Relaxed structures: Sc2Ti2O7

The amount of Pb in Sc2Ti2O7 was varied, by putting it in place of one Sc atom in cells of 33 and 22 atoms. In each cell the atoms and the lattice relaxed.

Sc2Ti2O7 (C2/m), relaxed in r2SCAN+rVV10 (VASP):
{"group": "C2/m", "cell": {"a": 6.371, "b": 8.889, "c": 5.17, "beta": 100.26}, "sites": [["O", "2c", 0, 0, 0.5], ["O", "4i", 0.0678, 0.5, 0.2679], ["O", "8j", 0.2297, 0.1734, 0.2012], ["Sc", "4g", 0, 0.3122, 0], ["Ti", "4i", 0.2448, 0.5, 0.6041]]}

Pb substituting for Sc in Sc2Ti2O7 (C2/m), 16.7% Pb, spin-polarized, relaxed in PBEsol (Quantum ESPRESSO):
{"group": "C2", "cell": {"a": 13.102, "b": 8.941, "c": 7.498, "beta": 93.9}, "sites": [["O", "2b", 0, 0.1782, 0.5], ["O", "4c", 0.0094, 0.8395, 0.2176], ["O", "4c", 0.0191, 0.4956, 0.2526], ["O", "4c", 0.0723, 0.158, 0.8647], ["O", "4c", 0.1037, 0.6761, 0.4746], ["O", "4c", 0.1564, 0.9939, 0.1145], ["O", "4c", 0.1567, 0.6439, 0.8503], ["O", "4c", 0.1726, 0.3331, 0.1308], ["O", "4c", 0.1741, 0.0007, 0.5424], ["O", "4c", 0.1787, 0.3437, 0.5597], ["O", "4c", 0.2331, 0.6666, 0.2021], ["Pb", "2a", 0, 0.3649, 0], ["Sc", "2a", 0, 0.9784, 0], ["Sc", "4c", 0.1665, 0.8552, 0.3298], ["Sc", "4c", 0.1729, 0.4816, 0.3432], ["Ti", "4c", 0.0468, 0.6699, 0.6962], ["Ti", "4c", 0.1201, 0.1703, 0.6325], ["Ti", "4c", 0.2182, 0.1612, 0.0319]]}

Pb substituting for Sc in Sc2Ti2O7 (C2/m), 25% Pb, spin-polarized, relaxed in PBEsol (Quantum ESPRESSO):
22
Lattice="-6.4623 0 -0.0136 2.3076 -4.4878 5.118 2.3076 4.4878 5.118" pbc="T T T"
O -3.093 -0.078 1.408
Ti -5.25 -0.019 2.043
O -0.503 -0.106 2.629
Ti -2.247 0.03 3.077
O -4.394 0.063 3.743
O 1.161 -2.943 4.009
O -2.408 -1.536 3.991
O -2.224 1.543 4.11
O 1.029 2.982 4.132
Pb -0.924 -2.74 5.111
Sc 2.308 -1.628 5.118
Sc 2.308 1.715 5.118
Sc -0.924 2.782 5.111
O 0.377 1.543 6.112
O -2.876 2.982 6.09
O -3.008 -2.943 6.214
O 0.561 -1.536 6.232
O 2.547 0.063 6.48
Ti 0.4 0.03 7.146
O -1.344 -0.106 7.594
Ti 3.403 -0.019 8.18
O 1.246 -0.078 8.814

Pb substituting for Sc in Sc2Ti2O7 (C2/m), 25% Pb, spin-polarized, relaxed in r2SCAN+rVV10 (VASP):
22
Lattice="-6.5138 0 -0.0364 2.344 -4.4682 5.1297 2.344 4.4682 5.1297" pbc="T T T"
O -3.104 -0.052 1.382
Ti -5.281 -0.013 2.039
O -0.489 -0.125 2.641
Ti -2.249 0.025 3.047
O -4.415 0.065 3.73
O -2.436 -1.564 3.934
O 1.169 -2.916 4.008
O -2.229 1.535 4.094
O 1.038 2.965 4.127
Pb -0.913 -2.691 5.112
Sc 2.344 -1.634 5.13
Sc 2.344 1.72 5.13
Sc -0.913 2.765 5.112
O 0.404 1.535 6.129
O -2.863 2.965 6.096
O -2.994 -2.916 6.215
O 0.611 -1.564 6.289
O 2.589 0.065 6.493
Ti 0.423 0.025 7.176
O -1.336 -0.125 7.583
Ti 3.455 -0.013 8.184
O 1.278 -0.052 8.841
